Relaxed structures: Ag2HgGeS2Se2

In Ag2HgGeS2Se2, every Hg atom was replaced by Mg, Zn or Cd. Each began in the structure of Ag2HgGeS2Se2, and the atoms and the lattice relaxed within its symmetry.

Ag2HgGeS2Se2 (Fmm2), relaxed in PBEsol:
{"group": "Fmm2", "cell": {"a": 8.011, "b": 8.256, "c": 11.648}, "sites": [["Ag", "8b", 0.25, 0.25, 0.0019], ["Ge", "4a", 0, 0, 0.7334], ["Hg", "4a", 0, 0, 0.2377], ["S", "8d", 0.2256, 0, 0.6167], ["Se", "8c", 0, 0.2286, 0.859]]}

Ag2MgGeS2Se2 (Fmm2), relaxed in PBEsol:
{"group": "Fmm2", "cell": {"a": 7.945, "b": 8.144, "c": 11.605}, "sites": [["Ag", "8b", 0.25, 0.25, 0.0018], ["Ge", "4a", 0, 0, 0.7377], ["Mg", "4a", 0, 0, 0.2289], ["S", "8d", 0.2284, 0, 0.6215], ["Se", "8c", 0, 0.2371, 0.8566]]}

Ag2ZnGeS2Se2 (Fmm2), relaxed in HSE06:
{"group": "Fmm2", "cell": {"a": 7.678, "b": 7.92, "c": 12.316}, "sites": [["Ag", "8b", 0.25, 0.25, 0.4995], ["Ge", "4a", 0, 0, 0.7369], ["S", "8d", 0.237, 0, 0.6289], ["Se", "8c", 0, 0.2422, 0.8494], ["Zn", "4a", 0, 0, 0.2338]]}

Ag2ZnGeS2Se2 (Fmm2), relaxed in PBEsol:
{"group": "Fmm2", "cell": {"a": 7.604, "b": 7.883, "c": 12.002}, "sites": [["Ag", "8b", 0.25, 0.25, 0.0009], ["Ge", "4a", 0, 0, 0.7372], ["S", "8d", 0.2406, 0, 0.6249], ["Se", "8c", 0, 0.2462, 0.8525], ["Zn", "4a", 0, 0, 0.2326]]}

Ag2CdGeS2Se2 (Fmm2), relaxed in PBEsol:
{"group": "Fmm2", "cell": {"a": 7.978, "b": 8.208, "c": 11.686}, "sites": [["Ag", "8b", 0.25, 0.25, 0.0018], ["Cd", "4a", 0, 0, 0.2335], ["Ge", "4a", 0, 0, 0.7356], ["S", "8d", 0.2258, 0, 0.6184], ["Se", "8c", 0, 0.2314, 0.8584]]}
